Relaxed structures from a DFT study of Fe on B's site in BAs (F-43m)

They can include metastable forms, forms that only their symmetry keeps from distorting, and reference structures, such as a clean host or a free molecule. Many lattices were held, and may come from another functional.

A supercell with the defect (32 As, 31 B and 1 Fe atoms, charge +1), relaxed in r2SCAN:
64
Lattice="0 9.573 0 -9.573 0 0 0 0 9.573" pbc="T T T"
B -4.787 0 0.002
Fe 0 0 0.002
B -2.417 2.417 0.014
B -4.787 4.786 0.002
B 0 4.786 0.002
B -7.156 7.156 0.014
As -3.596 1.196 1.198
As -5.971 3.602 1.204
As -1.196 3.596 1.198
As -8.377 5.977 1.198
As -3.602 5.971 1.204
As -5.978 8.377 1.198
As -8.298 1.275 1.277
As -1.276 8.298 1.277
B -2.417 0.012 2.419
B -4.786 2.394 2.396
B -0.012 2.417 2.419
B -7.179 4.787 2.396
B -2.394 4.786 2.396
B -9.561 7.156 2.419
B -4.787 7.179 2.396
B -7.156 9.561 2.419
As -5.971 1.202 3.604
As -1.196 1.196 3.597
As -8.371 3.602 3.604
As -3.59 3.59 3.592
As -5.983 5.983 3.592
As -1.202 5.971 3.604
As -8.377 8.377 3.597
As -3.602 8.371 3.604
B -4.787 0 4.788
B 0 0 4.788
B -7.179 2.394 4.789
B -2.394 2.394 4.788
B -4.787 4.786 4.789
B 0 4.786 4.788
B -7.179 7.179 4.788
B -2.394 7.179 4.789
As -8.377 1.196 5.979
As -3.602 1.202 5.973
As -5.983 3.59 5.985
As -1.202 3.602 5.973
As -8.371 5.971 5.973
As -3.59 5.983 5.985
As -5.971 8.371 5.973
As -1.196 8.377 5.979
B -7.156 0.012 7.158
B -9.561 2.417 7.158
B -4.787 2.394 7.181
B -7.179 4.786 7.181
B -2.394 4.787 7.181
B -4.786 7.179 7.181
B -0.012 7.156 7.158
B -2.417 9.561 7.158
As -1.276 1.275 8.299
As -8.298 8.298 8.299
As -5.977 1.196 8.379
As -8.377 3.596 8.379
As -3.602 3.602 8.373
As -5.971 5.971 8.373
As -1.196 5.977 8.379
As -3.596 8.377 8.379
B -7.156 2.417 9.563
B -2.417 7.156 9.563

A supercell with the defect (108 As, 107 B and 1 Fe atoms, charge +1), relaxed in r2SCAN:
216
Lattice="0 14.3596 0 -14.3596 0 0 0 0 14.3596" pbc="T T T"
B -9.568 0 0
B -4.792 0 0
B -7.18 2.395 0
B -2.422 2.42 0.013
B -4.797 4.797 0.005
B 0 4.791 0
B -11.964 7.179 0
B -7.179 7.181 0.002
B -2.395 7.18 0
B -9.563 9.563 0.005
B 0 9.568 0
B -11.939 11.937 0.013
B -7.18 11.965 0
As -8.374 1.197 1.198
As -3.599 1.196 1.198
As -10.751 3.608 1.202
As -5.986 3.592 1.198
As -1.197 3.599 1.197
As -13.162 5.986 1.198
As -8.373 5.987 1.198
As -3.593 5.986 1.198
As -10.768 8.373 1.198
As -5.986 8.373 1.198
As -1.198 8.374 1.198
As -13.163 10.76 1.198
As -8.374 10.767 1.198
As -3.606 10.754 1.201
As -10.76 13.162 1.197
As -5.986 13.162 1.198
As -13.082 1.277 1.283
As -1.263 13.097 1.263
B -7.18 0 2.395
B -2.418 0.01 2.418
B -9.568 2.395 2.395
B -4.791 2.395 2.396
B -0.013 2.42 2.422
B -11.965 4.791 2.395
B -7.18 4.789 2.395
B -2.396 4.791 2.396
B -9.571 7.18 2.395
B -4.788 7.181 2.395
B 0 7.18 2.395
B -11.964 9.568 2.396
B -7.179 9.571 2.395
B -2.394 9.569 2.394
B -14.35 11.942 2.418
B -9.569 11.964 2.396
B -4.79 11.965 2.394
B -11.939 14.347 2.422
As -10.751 1.203 3.61
As -5.986 1.197 3.593
As -1.198 1.196 3.599
As -13.156 3.609 3.61
As -8.374 3.593 3.593
As -3.59 3.589 3.59
As -10.767 5.986 3.593
As -5.983 5.984 3.591
As -1.198 5.986 3.593
As -13.163 8.374 3.593
As -8.376 8.376 3.591
As -3.593 8.374 3.593
As -10.77 10.769 3.59
As -5.985 10.767 3.593
As -1.201 10.754 3.606
As -13.163 13.161 3.599
As -8.374 13.162 3.593
As -3.606 13.158 3.606
B -4.795 0.002 4.795
B 0 0 4.792
B -11.965 2.395 4.793
B -7.179 2.394 4.788
B -2.396 2.395 4.791
B -9.572 4.787 4.788
B -4.787 4.787 4.787
B -0.005 4.797 4.797
B -11.965 7.18 4.788
B -7.18 7.18 4.787
B -2.395 7.181 4.788
B -14.357 9.565 4.795
B -9.572 9.573 4.787
B -4.787 9.572 4.787
B -11.964 11.964 4.791
B -7.179 11.965 4.788
B -2.394 11.965 4.79
B -9.563 14.355 4.797
As -13.163 1.197 5.987
As -8.372 1.2 5.988
As -3.593 1.197 5.986
As -10.767 3.593 5.987
As -5.983 3.592 5.983
As -1.198 3.592 5.986
As -13.16 5.987 5.988
As -8.376 5.984 5.984
As -3.591 5.984 5.983
As -10.768 8.376 5.983
As -5.984 8.376 5.984
As -1.198 8.373 5.986
As -13.163 10.767 5.986
As -8.376 10.768 5.983
As -3.593 10.767 5.985
As -10.768 13.162 5.986
As -5.986 13.162 5.986
As -1.198 13.162 5.986
B -11.964 0 7.18
B -2.395 0 7.18
B -9.571 2.394 7.181
B -4.788 2.394 7.179
B 0 2.395 7.18
B -11.965 4.788 7.181
B -7.18 4.787 7.18
B -2.395 4.789 7.18
B -9.573 7.18 7.18
B -4.787 7.18 7.18
B -0.002 7.181 7.179
B -11.965 9.571 7.179
B -7.18 9.572 7.18
B -2.395 9.571 7.179
B -9.571 11.965 7.18
B -4.788 11.965 7.179
B 0 11.965 7.18
B -7.179 14.357 7.179
As -10.768 1.197 8.375
As -5.988 1.2 8.372
As -1.198 1.197 8.374
As -13.163 3.592 8.375
As -8.377 3.591 8.377
As -3.593 3.593 8.374
As -10.768 5.983 8.377
As -5.984 5.984 8.376
As -1.198 5.987 8.373
As -13.16 8.372 8.372
As -8.376 8.375 8.376
As -3.591 8.376 8.376
As -10.767 10.766 8.374
As -5.983 10.768 8.376
As -1.198 10.767 8.374
As -13.162 13.162 8.374
As -8.373 13.162 8.373
As -3.593 13.162 8.374
B -9.563 0.003 9.563
B 0 0 9.568
B -11.964 2.395 9.57
B -7.181 2.394 9.571
B -2.395 2.395 9.568
B -14.357 4.797 9.563
B -9.573 4.786 9.573
B -4.788 4.787 9.572
B -11.965 7.179 9.571
B -7.18 7.18 9.573
B -2.395 7.18 9.571
B -9.572 9.572 9.572
B -4.787 9.573 9.572
B -0.005 9.563 9.563
B -11.965 11.965 9.568
B -7.18 11.965 9.571
B -2.396 11.964 9.569
B -4.797 14.355 9.563
As -13.163 1.196 10.761
As -8.375 1.197 10.768
As -3.61 1.203 10.751
As -10.77 3.589 10.77
As -5.987 3.593 10.767
As -1.202 3.609 10.751
As -13.163 5.985 10.768
As -8.377 5.983 10.768
As -3.593 5.986 10.767
As -10.767 8.372 10.767
As -5.983 8.376 10.768
As -1.198 8.373 10.768
As -13.156 10.75 10.751
As -8.374 10.766 10.767
As -3.59 10.769 10.77
As -10.751 13.158 10.751
As -5.986 13.162 10.768
As -1.197 13.162 10.76
B -11.94 0.008 11.94
B -14.352 2.419 11.94
B -0.013 11.937 11.939
B -2.422 14.347 11.939
B -7.18 0 11.964
B -9.57 2.395 11.964
B -4.793 2.395 11.965
B -11.964 4.79 11.964
B -7.181 4.788 11.965
B -2.395 4.791 11.965
B -9.571 7.179 11.965
B -4.788 7.18 11.965
B 0 7.179 11.964
B -11.965 9.567 11.965
B -7.179 9.571 11.965
B -2.396 9.568 11.964
B -9.568 11.965 11.965
B -4.791 11.964 11.964
As -1.283 1.277 13.082
As -13.082 13.076 13.082
As -10.761 1.196 13.163
As -5.987 1.197 13.163
As -13.163 3.598 13.163
As -8.375 3.592 13.163
As -3.61 3.609 13.156
As -10.768 5.985 13.163
As -5.988 5.987 13.16
As -1.198 5.986 13.162
As -13.163 8.373 13.163
As -8.372 8.372 13.16
As -3.593 8.374 13.163
As -10.751 10.75 13.156
As -5.986 10.767 13.163
As -1.198 10.76 13.163
As -8.374 13.162 13.162
As -3.599 13.161 13.163
Fe -14.346 0.013 14.346
B -2.418 11.942 14.35
B -11.94 2.419 14.352
B -9.563 4.797 14.357
B -4.795 9.565 14.357

A supercell with the defect (32 As, 31 B and 1 Fe atoms, charge +1), relaxed in HSE06 with r2SCAN's correction to the forces for the k-mesh:
64
Lattice="0 9.5368 0 -9.5368 0 0 0 0 9.5368" pbc="T T T"
B -4.767 0.001 -0.001
B -2.407 2.408 0.014
B -4.767 4.769 -0.001
B 0.001 4.769 -0.001
B -7.129 7.13 0.014
As -3.583 1.189 1.194
As -5.949 3.588 1.198
As -1.193 3.581 1.193
As -3.59 5.947 1.199
As -8.347 5.954 1.194
As -5.956 8.343 1.193
As -8.258 1.279 1.278
As -1.274 8.263 1.274
B -2.408 0.01 2.408
B -4.767 2.386 2.383
B -0.014 2.408 2.407
B -7.151 4.77 2.383
B -2.384 4.768 2.384
B -9.527 7.129 2.408
B -4.768 7.152 2.384
B -7.129 9.523 2.407
As -5.95 1.196 3.589
As -1.194 1.189 3.583
As -8.341 3.587 3.589
As -3.578 3.575 3.578
As -1.199 5.947 3.59
As -5.962 5.959 3.578
As -8.348 8.343 3.583
As -3.59 8.338 3.59
B -4.767 0.001 4.767
B 0.001 0.001 4.767
B -7.151 2.386 4.767
B -2.383 2.386 4.767
B -4.767 4.77 4.767
B 0.001 4.769 4.767
B -7.151 7.153 4.767
B -2.384 7.152 4.768
As -3.589 1.196 5.95
As -1.198 3.588 5.949
As -8.341 5.948 5.95
As -5.949 8.339 5.949
As -8.346 1.191 5.955
As -5.961 3.575 5.961
As -3.578 5.959 5.962
As -1.193 8.343 5.956
B -7.126 0.014 7.126
B -9.523 2.41 7.126
B -0.014 7.13 7.129
B -2.407 9.523 7.129
B -4.767 2.386 7.151
B -7.151 4.769 7.151
B -2.383 4.77 7.151
B -4.767 7.153 7.151
As -5.955 1.191 8.346
As -1.278 1.279 8.258
As -8.346 3.582 8.346
As -3.589 3.587 8.341
As -5.95 5.948 8.341
As -1.194 5.954 8.348
As -8.258 8.259 8.258
As -3.583 8.343 8.348
Fe -9.531 0.006 9.53
B -7.126 2.41 9.523
B -2.408 7.129 9.527

A supercell with the defect (32 As, 31 B and 1 Fe atoms, charge +1), relaxed in PBEsol with r2SCAN's correction to the forces for the k-mesh:
64
Lattice="0 9.5552 0 -9.5552 0 0 0 0 9.5552" pbc="T T T"
B -4.777 0.001 -0.001
Fe 0.001 0.001 -0.001
B -2.411 2.413 0.013
B -4.777 4.779 -0.001
B 0.001 4.779 -0.001
B -7.142 7.144 0.013
As -3.59 1.193 1.194
As -5.961 3.594 1.202
As -1.194 3.588 1.194
As -8.363 5.966 1.194
As -3.596 5.959 1.202
As -5.967 8.361 1.194
As -8.285 1.27 1.272
As -1.272 8.284 1.272
B -2.411 0.014 2.411
B -4.776 2.39 2.388
B -0.013 2.413 2.411
B -7.165 4.779 2.388
B -2.388 4.778 2.388
B -9.541 7.144 2.411
B -4.777 7.167 2.388
B -7.142 9.543 2.411
As -5.961 1.2 3.596
As -1.194 1.193 3.59
As -8.356 3.594 3.596
As -3.584 3.582 3.584
As -5.973 5.971 3.584
As -1.202 5.959 3.596
As -8.363 8.361 3.59
As -3.596 8.354 3.596
B -4.777 0.001 4.777
B 0.001 0.001 4.777
B -7.165 2.39 4.777
B -2.388 2.39 4.776
B -4.777 4.779 4.777
B 0.001 4.779 4.777
B -7.165 7.167 4.776
B -2.388 7.167 4.777
As -8.363 1.193 5.968
As -3.596 1.2 5.961
As -5.973 3.582 5.973
As -1.202 3.594 5.961
As -8.356 5.959 5.961
As -3.584 5.971 5.973
As -5.961 8.354 5.961
As -1.194 8.361 5.968
B -7.142 0.014 7.142
B -9.541 2.413 7.142
B -0.013 7.144 7.142
B -2.411 9.543 7.142
B -4.777 2.39 7.165
B -7.165 4.778 7.165
B -2.388 4.779 7.165
B -4.776 7.167 7.165
As -1.272 1.27 8.285
As -8.285 8.284 8.285
As -5.967 1.193 8.363
As -8.363 3.588 8.363
As -3.596 3.594 8.356
As -5.961 5.959 8.356
As -1.194 5.966 8.363
As -3.59 8.361 8.363
B -7.142 2.413 9.541
B -2.411 7.144 9.541
